Relaxed structures: NbMoRu2Co2

Biaxial strain was applied to NbMoRu2Co2 in the (001) plane. Positive strain is tensile. Indices refer to the conventional cell of the ordered crystal (Cm). The atoms and the rest of the lattice relaxed, so that the only stress is the imposed one.

NbMoRu2Co2 (Cm), relaxed in r2SCAN (VASP):
{"group": "Cm", "cell": {"a": 5.394, "b": 8.528, "c": 7.111, "beta": 101.05}, "sites": [["Co", "2a", 0.0241, 0, 0.1097], ["Co", "2a", 0.0308, 0.5, 0.1104], ["Co", "4b", 0.4739, 0.2492, 0.8972], ["Mo", "2a", 0.1951, 0.5, 0.7948], ["Mo", "2a", 0.3565, 0, 0.431], ["Nb", "2a", 0.2015, 0, 0.8016], ["Nb", "2a", 0.3565, 0.5, 0.4235], ["Ru", "4b", 0.1431, 0.2551, 0.5654], ["Ru", "4b", 0.3008, 0.2454, 0.2018]]}

NbMoRu2Co2 (Cm), relaxed in PBEsol (VASP):
{"group": "Cm", "cell": {"a": 5.371, "b": 8.479, "c": 7.057, "beta": 101.06}, "sites": [["Co", "2a", 0.4685, 0.5, 0.8885], ["Co", "2a", 0.4762, 0, 0.8891], ["Co", "4b", 0.0264, 0.2494, 0.1044], ["Mo", "2a", 0.1426, 0, 0.5684], ["Mo", "2a", 0.3043, 0.5, 0.2048], ["Nb", "2a", 0.1432, 0.5, 0.5747], ["Nb", "2a", 0.2983, 0, 0.1981], ["Ru", "4b", 0.1992, 0.2456, 0.7979], ["Ru", "4b", 0.3578, 0.2538, 0.436]]}

NbMoRu2Co2 (Cm), -0.5% biaxial strain in the (001) plane, relaxed in r2SCAN (VASP):
{"group": "Cm", "cell": {"a": 5.366, "b": 8.482, "c": 7.143, "beta": 100.96}, "sites": [["Co", "2a", 0.0246, 0, 0.1092], ["Co", "2a", 0.0301, 0.5, 0.1099], ["Co", "4b", 0.4741, 0.2493, 0.898], ["Mo", "2a", 0.1951, 0.5, 0.7949], ["Mo", "2a", 0.356, 0, 0.4307], ["Nb", "2a", 0.2013, 0, 0.8009], ["Nb", "2a", 0.3562, 0.5, 0.4227], ["Ru", "4b", 0.1434, 0.2554, 0.5662], ["Ru", "4b", 0.3009, 0.2457, 0.2018]]}

NbMoRu2Co2 (Cm), -0.5% biaxial strain in the (001) plane, relaxed in PBEsol (VASP):
{"group": "Cm", "cell": {"a": 5.344, "b": 8.436, "c": 7.087, "beta": 101.0}, "sites": [["Co", "2a", 0.0242, 0, 0.1105], ["Co", "2a", 0.0308, 0.5, 0.111], ["Co", "4b", 0.4737, 0.2495, 0.8964], ["Mo", "2a", 0.1954, 0.5, 0.7951], ["Mo", "2a", 0.3571, 0, 0.4313], ["Nb", "2a", 0.2011, 0, 0.8012], ["Nb", "2a", 0.3566, 0.5, 0.4246], ["Ru", "4b", 0.1427, 0.2539, 0.5647], ["Ru", "4b", 0.301, 0.2459, 0.2021]]}

NbMoRu2Co2 (Cm), -1% biaxial strain in the (001) plane, relaxed in r2SCAN (VASP):
{"group": "Cm", "cell": {"a": 5.339, "b": 8.44, "c": 7.174, "beta": 100.87}, "sites": [["Co", "2a", 0.0249, 0, 0.1087], ["Co", "2a", 0.0295, 0.5, 0.1094], ["Co", "4b", 0.4743, 0.2493, 0.8987], ["Mo", "2a", 0.1949, 0.5, 0.7949], ["Mo", "2a", 0.3557, 0, 0.4304], ["Nb", "2a", 0.2009, 0, 0.8002], ["Nb", "2a", 0.3561, 0.5, 0.4219], ["Ru", "4b", 0.1437, 0.2556, 0.5669], ["Ru", "4b", 0.301, 0.2459, 0.2016]]}

NbMoRu2Co2 (Cm), -1% biaxial strain in the (001) plane, relaxed in PBEsol (VASP):
{"group": "Cm", "cell": {"a": 5.317, "b": 8.394, "c": 7.116, "beta": 100.89}, "sites": [["Co", "2a", 0.4698, 0.5, 0.8895], ["Co", "2a", 0.4754, 0, 0.89], ["Co", "4b", 0.0261, 0.2495, 0.1029], ["Mo", "2a", 0.1431, 0, 0.5689], ["Mo", "2a", 0.3045, 0.5, 0.205], ["Nb", "2a", 0.1435, 0.5, 0.576], ["Nb", "2a", 0.299, 0, 0.1993], ["Ru", "4b", 0.1991, 0.2461, 0.798], ["Ru", "4b", 0.3572, 0.2539, 0.4347]]}

NbMoRu2Co2 (Cm), -1.5% biaxial strain in the (001) plane, relaxed in r2SCAN (VASP):
{"group": "Cm", "cell": {"a": 5.312, "b": 8.397, "c": 7.206, "beta": 100.79}, "sites": [["Co", "2a", 0.0253, 0, 0.1081], ["Co", "2a", 0.0288, 0.5, 0.1089], ["Co", "4b", 0.4744, 0.2494, 0.8996], ["Mo", "2a", 0.1947, 0.5, 0.795], ["Mo", "2a", 0.3553, 0, 0.4301], ["Nb", "2a", 0.2004, 0, 0.7995], ["Nb", "2a", 0.3559, 0.5, 0.421], ["Ru", "4b", 0.1444, 0.2561, 0.5677], ["Ru", "4b", 0.301, 0.2461, 0.2014]]}

NbMoRu2Co2 (Cm), -1.5% biaxial strain in the (001) plane, relaxed in PBEsol (VASP):
{"group": "Cm", "cell": {"a": 5.291, "b": 8.351, "c": 7.147, "beta": 100.81}, "sites": [["Co", "2a", 0.0249, 0, 0.1095], ["Co", "2a", 0.0296, 0.5, 0.11], ["Co", "4b", 0.4741, 0.2495, 0.8979], ["Mo", "2a", 0.1954, 0.5, 0.795], ["Mo", "2a", 0.3566, 0, 0.4308], ["Nb", "2a", 0.2006, 0, 0.8], ["Nb", "2a", 0.3563, 0.5, 0.4233], ["Ru", "4b", 0.1431, 0.2541, 0.566], ["Ru", "4b", 0.3011, 0.2463, 0.2018]]}

NbMoRu2Co2 (Cm), -1.5% biaxial strain in the (001) plane, other dimensions held, relaxed in r2SCAN (VASP):
{"group": "Cm", "cell": {"a": 5.312, "b": 8.397, "c": 7.108, "beta": 100.92}, "sites": [["Co", "2a", 0.4702, 0.5, 0.8904], ["Co", "2a", 0.4754, 0, 0.891], ["Co", "4b", 0.0258, 0.2494, 0.102], ["Mo", "2a", 0.1438, 0, 0.5694], ["Mo", "2a", 0.3047, 0.5, 0.2049], ["Nb", "2a", 0.1437, 0.5, 0.5771], ["Nb", "2a", 0.2991, 0, 0.1992], ["Ru", "4b", 0.1991, 0.246, 0.7984], ["Ru", "4b", 0.3566, 0.2546, 0.4336]]}

NbMoRu2Co2 (Cm), -1.5% biaxial strain in the (001) plane, other dimensions held, relaxed in PBEsol (VASP):
{"group": "Cm", "cell": {"a": 5.291, "b": 8.351, "c": 7.053, "beta": 100.88}, "sites": [["Co", "2a", 0.0243, 0, 0.1102], ["Co", "2a", 0.0306, 0.5, 0.1106], ["Co", "4b", 0.4738, 0.2496, 0.8965], ["Mo", "2a", 0.1959, 0.5, 0.7953], ["Mo", "2a", 0.3572, 0, 0.4312], ["Nb", "2a", 0.2011, 0, 0.8011], ["Nb", "2a", 0.3567, 0.5, 0.4247], ["Ru", "4b", 0.1426, 0.2534, 0.5651], ["Ru", "4b", 0.3007, 0.2461, 0.2019]]}
